Relaxed structures: Pb2BiTaO6

Biaxial strain was applied to Pb2BiTaO6 in the (100) plane. Positive strain is tensile. Indices refer to the conventional cell of the ordered crystal (Amm2). The atoms and the rest of the lattice relaxed, so that the only stress is the imposed one.

Pb2BiTaO6 (Amm2), -3% biaxial strain in the (100) plane, relaxed in PBEsol (VASP):
{"group": "Amm2", "cell": {"a": 8.228, "b": 6.14, "c": 6.321}, "sites": [["Bi", "2b", 0.5, 0, 0.4971], ["O", "4c", 0.2217, 0, 0.5793], ["O", "4d", 0, 0.2392, 0.3008], ["O", "4e", 0.5, 0.2051, 0.802], ["Pb", "4c", 0.2686, 0, 0.9356], ["Ta", "2a", 0, 0, 0.4815]]}

Pb2BiTaO6 (Amm2), -1.5% biaxial strain in the (100) plane, relaxed in PBEsol (VASP):
{"group": "Amm2", "cell": {"a": 8.146, "b": 6.235, "c": 6.419}, "sites": [["Bi", "2b", 0.5, 0, 0.4978], ["O", "4c", 0.2212, 0, 0.5818], ["O", "4d", 0, 0.2361, 0.3023], ["O", "4e", 0.5, 0.206, 0.8028], ["Pb", "4c", 0.2683, 0, 0.9323], ["Ta", "2a", 0, 0, 0.478]]}

Pb2BiTaO6 (Amm2), +1.5% biaxial strain in the (100) plane, relaxed in PBEsol (VASP):
{"group": "Amm2", "cell": {"a": 7.99, "b": 6.425, "c": 6.614}, "sites": [["Bi", "2b", 0.5, 0, 0.4982], ["O", "4c", 0.2198, 0, 0.5859], ["O", "4d", 0, 0.2301, 0.3048], ["O", "4e", 0.5, 0.2071, 0.8056], ["Pb", "4c", 0.2673, 0, 0.9259], ["Ta", "2a", 0, 0, 0.4715]]}

Pb2BiTaO6 (Amm2), +3% biaxial strain in the (100) plane, relaxed in PBEsol (VASP):
{"group": "Amm2", "cell": {"a": 7.915, "b": 6.52, "c": 6.712}, "sites": [["Bi", "2b", 0.5, 0, 0.4975], ["O", "4c", 0.2192, 0, 0.5876], ["O", "4d", 0, 0.2272, 0.3059], ["O", "4e", 0.5, 0.2075, 0.8077], ["Pb", "4c", 0.2667, 0, 0.9227], ["Ta", "2a", 0, 0, 0.4687]]}

Pb2BiTaO6 (Amm2), +3% biaxial strain in the (100) plane, other dimensions held, relaxed in PBEsol (VASP):
{"group": "Amm2", "cell": {"a": 8.067, "b": 6.52, "c": 6.712}, "sites": [["Bi", "2b", 0.5, 0, 0.4989], ["O", "4c", 0.2193, 0, 0.585], ["O", "4d", 0, 0.2265, 0.3084], ["O", "4e", 0.5, 0.2077, 0.8085], ["Pb", "4c", 0.2685, 0, 0.9197], ["Ta", "2a", 0, 0, 0.4719]]}
